Relaxed structures: Pt3TeSSe4

Films of Pt3TeSSe4 with (010) faces were cut to different thicknesses. Each has the bulk's composition, and bare surfaces. Indices refer to the conventional cell of the ordered crystal (Cm). The in-plane lattice was held at the bulk's, and all atoms relaxed.

Pt3TeSSe4 (Cm), relaxed in PBEsol (VASP):
{"group": "Cm", "cell": {"a": 11.845, "b": 3.78, "c": 8.193, "beta": 93.7}, "sites": [["Pt", "2a", 0.0002, 0, 0.0032], ["Pt", "2a", 0.1631, 0.5, 0.3252], ["Pt", "2a", 0.3371, 0, 0.6722], ["S", "2a", 0.1845, 0, 0.1425], ["Se", "2a", 0.0334, 0.5, 0.8085], ["Se", "2a", 0.1417, 0, 0.5257], ["Se", "2a", 0.3036, 0.5, 0.8694], ["Se", "2a", 0.4636, 0, 0.1941], ["Te", "2a", 0.3729, 0.5, 0.4593]]}

The (010) surface of Pt3TeSSe4 (Cm), 5.7 Å film, relaxed in PBEsol (VASP):
27
Lattice="8.1926 -0.0899 0 -0.6324 11.8267 0 0 0 16.7917" pbc="T T F"
Se 6.407 0.352 6.569
Te 4.156 7.466 6.55
Se 0.592 8.039 6.556
Pt 2.499 1.95 6.693
Se 3.484 4.149 6.676
Pt -0.242 5.808 6.719
Se 1.027 11.527 6.657
S 7.078 3.62 6.79
Pt 5.02 9.872 6.838
Pt 8.106 -0.031 8.396
Te 4.501 1.408 8.396
Se 0.689 2.481 8.396
Pt 5.328 3.888 8.396
Se 1.578 5.372 8.396
Se 6.056 6.32 8.396
Pt 2.274 7.792 8.396
S 6.694 9.555 8.396
Se 3.011 10.229 8.396
S 7.078 3.62 10.002
Pt 5.02 9.872 9.954
Pt 2.499 1.95 10.098
Se 3.484 4.149 10.116
Pt -0.242 5.808 10.072
Se 1.027 11.527 10.135
Se 6.407 0.352 10.222
Te 4.156 7.466 10.242
Se 0.592 8.039 10.236

The (010) surface of Pt3TeSSe4 (Cm), 7.6 Å film, relaxed in PBEsol (VASP):
36
Lattice="8.1926 -0.0899 0 -0.6324 11.8267 0 0 0 18.6876" pbc="T T F"
Se 6.904 0.068 6.276
Te 3.786 7.611 6.317
Se 1.014 7.925 6.305
Se 0.578 11.707 6.333
S 6.877 3.834 6.613
Se 3.577 4.07 6.552
Pt 2.329 2.026 6.677
Pt -0.138 5.818 6.698
Pt 5.095 9.791 6.821
Te 4.413 1.451 8.299
Pt 5.301 3.93 8.367
Se 6.111 6.314 8.425
Pt 8.12 -0.084 8.513
Se 0.778 2.352 8.507
Se 1.42 5.481 8.502
Pt 2.299 7.797 8.508
Se 3.267 10.088 8.49
S 6.626 9.538 8.595
S 6.942 3.625 10.093
Pt 2.615 1.883 10.18
Se 3.583 4.175 10.198
Pt 7.804 5.829 10.175
Se 0.462 8.266 10.181
Se 1.104 11.394 10.185
Se 6.427 0.401 10.262
Pt 4.985 9.843 10.321
Te 4.097 7.364 10.389
Pt 5.411 3.878 11.866
Pt 2.013 7.939 12.01
Pt -0.454 11.732 11.99
S 6.561 9.747 12.074
Se 3.26 9.984 12.136
Te 4.102 1.698 12.371
Se 1.33 2.012 12.382
Se 0.894 5.793 12.354
Se 6.588 5.981 12.411
